Relaxed structures: Hf2CO

In Hf2CO, one Hf atom in 14 was replaced by Ti, Nb or Ta. All runs used one cell of 28 atoms, in which the atoms and the lattice relaxed.

Hf2CO (R-3m), relaxed in PBEsol (VASP):
{"group": "R-3m", "cell": {"a": 3.223, "c": 15.862}, "sites": [["C", "3a", 0, 0, 0], ["Hf", "6c", 0, 0, 0.2567], ["O", "3b", 0, 0, 0.5]]}

Ti substituting for Hf in Hf2CO (R-3m), 1 in 14, relaxed in PBEsol (VASP):
{"group": "R3", "cell": {"a": 8.494, "c": 15.821}, "sites": [["C", "3a", 0, 0, 0.0009], ["C", "9b", 0.0473, 0.2355, 0.6674], ["C", "9b", 0.1432, 0.715, 0.0003], ["Hf", "3a", 0, 0, 0.2569], ["Hf", "9b", 0.046, 0.2367, 0.923], ["Hf", "9b", 0.0494, 0.2402, 0.4106], ["Hf", "9b", 0.1417, 0.7153, 0.7439], ["Hf", "9b", 0.1435, 0.7143, 0.2568], ["O", "3a", 0, 0, 0.5003], ["O", "9b", 0.0475, 0.2385, 0.1668], ["O", "9b", 0.145, 0.7122, 0.4998], ["Ti", "3a", 0, 0, 0.736]]}

Nb substituting for Hf in Hf2CO (R-3m), 1 in 14, relaxed in PBEsol (VASP):
{"group": "R3", "cell": {"a": 8.516, "c": 15.829}, "sites": [["C", "3a", 0, 0, 0.9997], ["C", "9b", 0.0482, 0.8098, 0.6665], ["C", "9b", 0.1426, 0.4279, 0.0004], ["Hf", "3a", 0, 0, 0.7434], ["Hf", "9b", 0.0475, 0.8097, 0.4096], ["Hf", "9b", 0.0478, 0.8087, 0.9229], ["Hf", "9b", 0.142, 0.4271, 0.2561], ["Hf", "9b", 0.142, 0.4294, 0.7438], ["Nb", "3a", 0, 0, 0.2627], ["O", "3a", 0, 0, 0.4999], ["O", "9b", 0.0457, 0.8037, 0.1656], ["O", "9b", 0.1426, 0.4267, 0.4999]]}

Ta substituting for Hf in Hf2CO (R-3m), 1 in 14, relaxed in PBEsol (VASP):
{"group": "R3", "cell": {"a": 8.516, "c": 15.813}, "sites": [["C", "3a", 0, 0, 0.9993], ["C", "9b", 0.0483, 0.8099, 0.6664], ["C", "9b", 0.1437, 0.4296, 0.9998], ["Hf", "3a", 0, 0, 0.7432], ["Hf", "9b", 0.0478, 0.8087, 0.9226], ["Hf", "9b", 0.0479, 0.8092, 0.4102], ["Hf", "9b", 0.1409, 0.429, 0.743], ["Hf", "9b", 0.1428, 0.4279, 0.2559], ["O", "3a", 0, 0, 0.5], ["O", "9b", 0.0444, 0.8104, 0.1666], ["O", "9b", 0.143, 0.4282, 0.5], ["Ta", "3a", 0, 0, 0.2641]]}
